Relaxed structures: RbLi2BiCl6

In RbLi2BiCl6, one Bi atom in 4 was replaced by Si, Sb or Pb. All runs used one cell of 40 atoms, in which the atoms and the lattice relaxed.

RbLi2BiCl6 (R-3), relaxed in HSE06:
{"group": "R-3", "cell": {"a": 6.671, "c": 23.745}, "sites": [["Bi", "3b", 0, 0, 0.5], ["Cl", "18f", 0.0001, 0.6555, 0.5607], ["Li", "6c", 0, 0, 0.1729], ["Rb", "3a", 0, 0, 0]]}

Si substituting for Bi in RbLi2BiCl6 (R-3), 1 in 4, spin-polarized, relaxed in HSE06:
{"group": "R-3", "cell": {"a": 13.172, "c": 23.682}, "sites": [["Bi", "9d", 0, 0.5, 0.5], ["Cl", "18f", 0.0008, 0.3252, 0.5602], ["Cl", "18f", 0.0039, 0.1523, 0.4431], ["Cl", "18f", 0.0063, 0.8389, 0.2285], ["Cl", "18f", 0.0092, 0.1714, 0.1053], ["Li", "6c", 0, 0, 0.1737], ["Li", "18f", 0.0136, 0.5094, 0.1726], ["Rb", "3a", 0, 0, 0], ["Rb", "9e", 0, 0.5, 0], ["Si", "3b", 0, 0, 0.5]]}

Si substituting for Bi in RbLi2BiCl6 (R-3), 1 in 4, spin-polarized, relaxed in PBEsol:
{"group": "R-3", "cell": {"a": 12.972, "c": 23.455}, "sites": [["Bi", "9d", 0, 0.5, 0.5], ["Cl", "18f", 0.0007, 0.324, 0.5613], ["Cl", "18f", 0.0034, 0.154, 0.4424], ["Cl", "18f", 0.01, 0.8411, 0.2283], ["Cl", "18f", 0.0107, 0.1709, 0.1045], ["Li", "6c", 0, 0, 0.1701], ["Li", "18f", 0.0117, 0.5077, 0.1705], ["Rb", "3a", 0, 0, 0], ["Rb", "9e", 0, 0.5, 0], ["Si", "3b", 0, 0, 0.5]]}

Si substituting for Bi in RbLi2BiCl6 (R-3), 1 in 4, spin-polarized, relaxed in r2SCAN:
{"group": "R-3", "cell": {"a": 13.103, "c": 23.663}, "sites": [["Bi", "9d", 0, 0.5, 0.5], ["Cl", "18f", 0.001, 0.3249, 0.5611], ["Cl", "18f", 0.0037, 0.1537, 0.4426], ["Cl", "18f", 0.0083, 0.8402, 0.2284], ["Cl", "18f", 0.01, 0.1716, 0.1047], ["Li", "6c", 0, 0, 0.1717], ["Li", "18f", 0.0123, 0.5082, 0.1714], ["Rb", "3a", 0, 0, 0], ["Rb", "9e", 0, 0.5, 0], ["Si", "3b", 0, 0, 0.5]]}

Sb substituting for Bi in RbLi2BiCl6 (R-3), 1 in 4, relaxed in HSE06:
{"group": "R-3", "cell": {"a": 13.308, "c": 23.739}, "sites": [["Bi", "9d", 0, 0.5, 0.5], ["Cl", "18f", 0.0001, 0.3273, 0.5607], ["Cl", "18f", 0.0009, 0.1692, 0.4399], ["Cl", "18f", 0.0058, 0.8389, 0.2276], ["Cl", "18f", 0.0063, 0.1675, 0.1059], ["Li", "6c", 0, 0, 0.173], ["Li", "18f", 0.0023, 0.5016, 0.1726], ["Rb", "3a", 0, 0, 0], ["Rb", "9e", 0, 0.5, 0], ["Sb", "3b", 0, 0, 0.5]]}

Sb substituting for Bi in RbLi2BiCl6 (R-3), 1 in 4, relaxed in PBEsol:
{"group": "R-3", "cell": {"a": 13.105, "c": 23.514}, "sites": [["Bi", "9d", 0, 0.5, 0.5], ["Cl", "18f", 0.0002, 0.6747, 0.4387], ["Cl", "18f", 0.001, 0.1711, 0.4393], ["Cl", "18f", 0.0081, 0.1672, 0.1052], ["Cl", "18f", 0.0083, 0.8408, 0.228], ["Li", "6c", 0, 0, 0.1703], ["Li", "18f", 0.0021, 0.5013, 0.1703], ["Rb", "3a", 0, 0, 0], ["Rb", "9e", 0, 0.5, 0], ["Sb", "3b", 0, 0, 0.5]]}

Sb substituting for Bi in RbLi2BiCl6 (R-3), 1 in 4, relaxed in r2SCAN:
{"group": "R-3", "cell": {"a": 13.239, "c": 23.72}, "sites": [["Bi", "9d", 0, 0.5, 0.5], ["Cl", "18f", 0.0002, 0.3264, 0.5612], ["Cl", "18f", 0.0008, 0.1701, 0.4394], ["Cl", "18f", 0.0069, 0.8399, 0.2279], ["Cl", "18f", 0.0072, 0.1676, 0.1054], ["Li", "6c", 0, 0, 0.1715], ["Li", "18f", 0.0022, 0.5014, 0.1714], ["Rb", "3a", 0, 0, 0], ["Rb", "9e", 0, 0.5, 0], ["Sb", "3b", 0, 0, 0.5]]}

Pb substituting for Bi in RbLi2BiCl6 (R-3), 1 in 4, spin-polarized, relaxed in HSE06:
{"group": "R-3", "cell": {"a": 13.327, "c": 23.759}, "sites": [["Bi", "9d", 0, 0.5, 0.5], ["Cl", "18f", 0.0002, 0.3279, 0.5609], ["Cl", "18f", 0.0004, 0.1718, 0.4396], ["Cl", "18f", 0.0057, 0.8388, 0.2276], ["Cl", "18f", 0.0061, 0.1671, 0.1061], ["Li", "6c", 0, 0, 0.1729], ["Li", "18f", 0.0012, 0.5002, 0.1725], ["Pb", "3b", 0, 0, 0.5], ["Rb", "3a", 0, 0, 0], ["Rb", "9e", 0, 0.5, 0]]}

Pb substituting for Bi in RbLi2BiCl6 (R-3), 1 in 4, spin-polarized, relaxed in PBEsol:
{"group": "R-3", "cell": {"a": 13.121, "c": 23.544}, "sites": [["Bi", "9d", 0, 0.5, 0.5], ["Cl", "18f", 0.0001, 0.674, 0.4384], ["Cl", "18f", 0.0006, 0.1747, 0.439], ["Cl", "18f", 0.0079, 0.8407, 0.2281], ["Cl", "18f", 0.0079, 0.1667, 0.1055], ["Li", "6c", 0, 0, 0.1703], ["Li", "18f", 0.0009, 0.5002, 0.1702], ["Pb", "3b", 0, 0, 0.5], ["Rb", "3a", 0, 0, 0], ["Rb", "9e", 0, 0.5, 0]]}

Pb substituting for Bi in RbLi2BiCl6 (R-3), 1 in 4, spin-polarized, relaxed in r2SCAN:
{"group": "R-3", "cell": {"a": 13.254, "c": 23.74}, "sites": [["Bi", "9d", 0, 0.5, 0.5], ["Cl", "18f", 0.0001, 0.327, 0.5614], ["Cl", "18f", 0.0002, 0.1732, 0.4391], ["Cl", "18f", 0.0067, 0.8398, 0.2279], ["Cl", "18f", 0.007, 0.167, 0.1056], ["Li", "6c", 0, 0, 0.1714], ["Li", "18f", 0.001, 0.5002, 0.1713], ["Pb", "3b", 0, 0, 0.5], ["Rb", "3a", 0, 0, 0], ["Rb", "9e", 0, 0.5, 0]]}
